Relaxed structures: U3Ga5

The amount of Ge in U3Ga5 was varied, by putting it in place of one Ga atom (site 2 of 3) in cells of 32, 16 and 8 atoms. In each cell the atoms and the lattice relaxed.

U3Ga5 (Cmmm), relaxed in BEEF-vdW (VASP):
{"group": "Cmmm", "cell": {"a": 8.226, "b": 9.232, "c": 3.939}, "sites": [["Ga", "2d", 0, 0, 0.5], ["Ga", "4f", 0.25, 0.25, 0.5], ["Ga", "4i", 0, 0.23, 0], ["U", "2c", 0, 0.5, 0.5], ["U", "4g", 0.2201, 0.5, 0]]}

U3Ga5 (Cmmm), relaxed in rVV10 (our DFT code):
{"group": "Cmmm", "cell": {"a": 8.3, "b": 9.219, "c": 4.007}, "sites": [["Ga", "2d", 0, 0, 0.5], ["Ga", "4f", 0.25, 0.25, 0.5], ["Ga", "4i", 0, 0.2322, 0], ["U", "2c", 0, 0.5, 0.5], ["U", "4g", 0.2266, 0.5, 0]]}

U3Ga5 (Cmmm), relaxed in r2SCAN (our DFT code):
{"group": "Cmmm", "cell": {"a": 8.118, "b": 9.162, "c": 3.877}, "sites": [["Ga", "2d", 0, 0, 0.5], ["Ga", "4f", 0.25, 0.25, 0.5], ["Ga", "4i", 0, 0.2283, 0], ["U", "2c", 0, 0.5, 0.5], ["U", "4g", 0.2186, 0.5, 0]]}

U3Ga5 (Cmmm), relaxed in HSE06 (our DFT code):
{"group": "Cmmm", "cell": {"a": 8.117, "b": 9.19, "c": 3.841}, "sites": [["Ga", "2d", 0, 0, 0.5], ["Ga", "4f", 0.25, 0.25, 0.5], ["Ga", "4i", 0, 0.2292, 0], ["U", "2c", 0, 0.5, 0.5], ["U", "4g", 0.2167, 0.5, 0]]}

Ge substituting for Ga (site 2 of 3) in U3Ga5 (Cmmm), 5% Ge, relaxed in PBEsol (our DFT code):
{"group": "Imm2", "cell": {"a": 8.046, "b": 15.458, "c": 9.063}, "sites": [["Ga", "2a", 0, 0, 0.2291], ["Ga", "2a", 0, 0, 0.7726], ["Ga", "2b", 0, 0.5, 0.7714], ["Ga", "4d", 0, 0.1248, 0.0009], ["Ga", "4d", 0, 0.2501, 0.2281], ["Ga", "4d", 0, 0.2509, 0.7716], ["Ga", "4d", 0, 0.3735, 0.9964], ["Ga", "8e", 0.2479, 0.1266, 0.7508], ["Ga", "8e", 0.2488, 0.1246, 0.2496], ["Ge", "2b", 0, 0.5, 0.2293], ["U", "4c", 0.2178, 0.5, 0.4985], ["U", "4c", 0.2203, 0, 0.5017], ["U", "4d", 0, 0.1248, 0.501], ["U", "4d", 0, 0.3745, 0.4999], ["U", "8e", 0.2183, 0.2499, 0.5]]}

Ge substituting for Ga (site 2 of 3) in U3Ga5 (Cmmm), 5% Ge, relaxed in BEEF-vdW (VASP):
{"group": "Imm2", "cell": {"a": 8.218, "b": 15.777, "c": 9.228}, "sites": [["Ga", "2a", 0, 0, 0.2295], ["Ga", "2a", 0, 0, 0.7687], ["Ga", "2b", 0, 0.5, 0.2307], ["Ga", "4d", 0, 0.1248, 0.999], ["Ga", "4d", 0, 0.2501, 0.7703], ["Ga", "4d", 0, 0.2512, 0.23], ["Ga", "4d", 0, 0.3733, 0.0039], ["Ga", "8e", 0.2479, 0.1266, 0.2492], ["Ga", "8e", 0.2485, 0.1245, 0.7504], ["Ge", "2b", 0, 0.5, 0.7681], ["U", "4c", 0.2198, 0.5, 0.5017], ["U", "4c", 0.2225, 0, 0.4982], ["U", "4d", 0, 0.1249, 0.4988], ["U", "4d", 0, 0.3748, 0.5001], ["U", "8e", 0.2196, 0.25, 0.5001]]}

Ge substituting for Ga (site 2 of 3) in U3Ga5 (Cmmm), 5% Ge, relaxed in rVV10 (our DFT code):
{"group": "Imm2", "cell": {"a": 8.297, "b": 16.081, "c": 9.207}, "sites": [["Ga", "2a", 0, 0, 0.2341], ["Ga", "2a", 0, 0, 0.7678], ["Ga", "2b", 0, 0.5, 0.7667], ["Ga", "4d", 0, 0.1247, 0.001], ["Ga", "4d", 0, 0.2501, 0.2322], ["Ga", "4d", 0, 0.2508, 0.7676], ["Ga", "4d", 0, 0.3732, 0.9949], ["Ga", "8e", 0.2479, 0.1267, 0.7508], ["Ga", "8e", 0.2486, 0.1245, 0.2498], ["Ge", "2b", 0, 0.5, 0.2344], ["U", "4c", 0.2268, 0.5, 0.4984], ["U", "4c", 0.23, 0, 0.5018], ["U", "4d", 0, 0.1253, 0.5013], ["U", "4d", 0, 0.3746, 0.5002], ["U", "8e", 0.2267, 0.25, 0.5]]}

Ge substituting for Ga (site 2 of 3) in U3Ga5 (Cmmm), 5% Ge, relaxed in r2SCAN (our DFT code):
{"group": "Imm2", "cell": {"a": 8.115, "b": 15.515, "c": 9.163}, "sites": [["Ga", "2a", 0, 0, 0.2275], ["Ga", "2a", 0, 0, 0.7706], ["Ga", "2b", 0, 0.5, 0.2288], ["Ga", "4d", 0, 0.1249, 0.9988], ["Ga", "4d", 0, 0.2502, 0.7719], ["Ga", "4d", 0, 0.2509, 0.2284], ["Ga", "4d", 0, 0.3733, 0.0048], ["Ga", "8e", 0.2478, 0.1266, 0.249], ["Ga", "8e", 0.2486, 0.1246, 0.7504], ["Ge", "2b", 0, 0.5, 0.7702], ["U", "4c", 0.2184, 0.5, 0.5014], ["U", "4c", 0.2204, 0, 0.4983], ["U", "4d", 0, 0.1247, 0.499], ["U", "4d", 0, 0.3748, 0.4999], ["U", "8e", 0.2181, 0.2499, 0.5]]}

Ge substituting for Ga (site 2 of 3) in U3Ga5 (Cmmm), 5% Ge, relaxed in HSE06 (our DFT code):
{"group": "Imm2", "cell": {"a": 8.118, "b": 15.35, "c": 9.196}, "sites": [["Ga", "2a", 0, 0, 0.2287], ["Ga", "2a", 0, 0, 0.7698], ["Ga", "2b", 0, 0.5, 0.2294], ["Ga", "4d", 0, 0.1245, 0.9988], ["Ga", "4d", 0, 0.2501, 0.7708], ["Ga", "4d", 0, 0.2511, 0.2296], ["Ga", "4d", 0, 0.3733, 0.0037], ["Ga", "8e", 0.2482, 0.1264, 0.2495], ["Ga", "8e", 0.2488, 0.1247, 0.7503], ["Ge", "2b", 0, 0.5, 0.7686], ["U", "4c", 0.2158, 0.5, 0.5012], ["U", "4c", 0.2186, 0, 0.4984], ["U", "4d", 0, 0.1248, 0.4995], ["U", "4d", 0, 0.3746, 0.4999], ["U", "8e", 0.2167, 0.25, 0.5001]]}

Ge substituting for Ga (site 2 of 3) in U3Ga5 (Cmmm), 10% Ge, spin-polarized, relaxed in PBEsol (our DFT code):
16
Lattice="-3.9957 -4.5274 -3.9205 -3.9957 4.5274 -3.9205 3.9957 4.5274 -3.9205" pbc="T T T"
Ga -3.996 4.502 -9.889
Ga -5.986 2.268 -9.772
Ga -2.005 2.268 -9.772
Ga -3.996 2.465 -7.841
U -1.81 4.546 -7.841
U 0 4.537 -5.975
Ga -5.986 2.268 -5.91
Ga -2.005 2.268 -5.91
U -3.996 0.01 -5.787
Ga -3.996 4.502 -5.793
Ga -3.996 -2.466 -3.92
U -2.185 0.019 -3.92
Ge 0 2.07 -3.92
Ga -3.996 2.47 -3.92
U -1.651 4.51 -3.92
U 1.651 4.51 -3.92

Ge substituting for Ga (site 2 of 3) in U3Ga5 (Cmmm), 10% Ge, spin-polarized, relaxed in BEEF-vdW (VASP) (doubtful):
16
Lattice="-4.1645 -4.5437 -4.1987 -4.1645 4.5437 -4.1987 4.1645 4.5437 -4.1987" pbc="T T T"
Ga -2.081 2.274 -10.465
Ga -4.165 4.51 -10.54
Ga -4.165 2.413 -8.397
U -1.945 4.566 -8.397
Ga -2.083 -2.269 -6.266
U -4.165 0.012 -6.268
Ga -2.081 2.274 -6.33
Ga -4.165 4.51 -6.255
U 0 4.556 -6.328
Ga -4.165 -2.408 -4.199
U -2.219 0.022 -4.199
Ge 0 2.15 -4.199
Ga -4.165 2.421 -4.199
U -1.893 4.522 -4.199
U 1.893 4.522 -4.199
Ga -2.083 -2.269 -2.131

Ge substituting for Ga (site 2 of 3) in U3Ga5 (Cmmm), 10% Ge, spin-polarized, relaxed in rVV10 (our DFT code) (doubtful):
16
Lattice="-4.239 -4.5145 -4.2323 -4.239 4.5145 -4.2323 4.239 4.5145 -4.2323" pbc="T T T"
Ga -4.239 4.478 -10.639
Ga -2.122 2.261 -10.539
Ga -4.239 2.259 -8.465
U -2.114 4.541 -8.465
U 0 4.536 -6.66
Ga -2.122 2.261 -6.39
Ga -2.117 -2.254 -6.306
Ga -4.239 4.478 -6.29
U -4.239 0.022 -6.037
Ga -4.239 -2.439 -4.232
U -2.125 0.027 -4.232
Ge 0 2.266 -4.232
Ga -4.239 2.447 -4.232
U -2.011 4.486 -4.232
U 2.011 4.486 -4.232
Ga -2.117 -2.254 -2.158

Ge substituting for Ga (site 2 of 3) in U3Ga5 (Cmmm), 20% Ge, relaxed in PBEsol (our DFT code):
8
Lattice="0 0 3.8843 4.0214 -4.5097 0 4.0214 4.5097 0" pbc="T T T"
Ge 4.021 -2.43 0
U 2.248 0.001 0
U 5.795 0.001 0
Ga 4.021 2.446 0
U 4.021 0.013 1.942
Ga 2.025 2.263 1.942
Ga 6.018 2.263 1.942
Ga 4.021 4.461 1.942

Ge substituting for Ga (site 2 of 3) in U3Ga5 (Cmmm), 20% Ge, relaxed in BEEF-vdW (VASP):
8
Lattice="0 0 3.9714 4.1075 -4.5874 0 4.1075 4.5874 0" pbc="T T T"
Ge 4.108 -2.448 0
U 2.279 -0.001 0
U 5.937 -0.001 0
Ga 4.108 2.47 0
U 4.108 0.018 1.986
Ga 2.063 2.301 1.986
Ga 6.152 2.301 1.986
Ga 4.108 4.535 1.986

Ge substituting for Ga (site 2 of 3) in U3Ga5 (Cmmm), 20% Ge, relaxed in rVV10 (our DFT code):
8
Lattice="0 0 4.0676 4.1499 -4.5713 0 4.1499 4.5713 0" pbc="T T T"
Ge 4.15 -2.407 0
U 2.233 0.001 0
U 6.067 0.001 0
Ga 4.15 2.433 0
Ga 2.067 -2.276 2.034
U 4.15 0.027 2.034
Ga 2.083 2.295 2.034
Ga 4.15 4.497 2.034

Ge substituting for Ga (site 2 of 3) in U3Ga5 (Cmmm), 20% Ge, relaxed in r2SCAN (our DFT code):
8
Lattice="0 0 3.8986 4.0568 -4.5619 0 4.0568 4.5619 0" pbc="T T T"
Ge 4.057 -2.451 0
U 2.263 0.003 0
U 5.851 0.003 0
Ga 4.057 2.473 0
U 4.057 0.02 1.949
Ga 2.039 2.29 1.949
Ga 6.075 2.29 1.949
Ga 4.057 4.496 1.949

Ge substituting for Ga (site 2 of 3) in U3Ga5 (Cmmm), 20% Ge, relaxed in HSE06 (our DFT code):
8
Lattice="0 0 3.8572 4.0512 -4.5728 0 4.0512 4.5728 0" pbc="T T T"
Ge 4.051 -2.446 0
U 2.277 0.002 0
U 5.826 0.002 0
Ga 4.051 2.467 0
U 4.051 0.009 1.929
Ga 2.035 2.291 1.929
Ga 6.067 2.291 1.929
Ga 4.051 4.529 1.929
